Relaxed structures: CaTiO3

In CaTiO3, every Ca atom was replaced by Mg, Sr, Ba or Pb. Each began in the structure of CaTiO3, and the atoms and the lattice relaxed within its symmetry.

SrTiO3 (Pm-3m), held on the lattice of CaTiO3, relaxed in PBE (VASP):
{"group": "Pm-3m", "cell": {"a": 3.886}, "sites": [["O", "3d", 0, 0, 0.5], ["Sr", "1b", 0.5, 0.5, 0.5], ["Ti", "1a", 0, 0, 0]]}
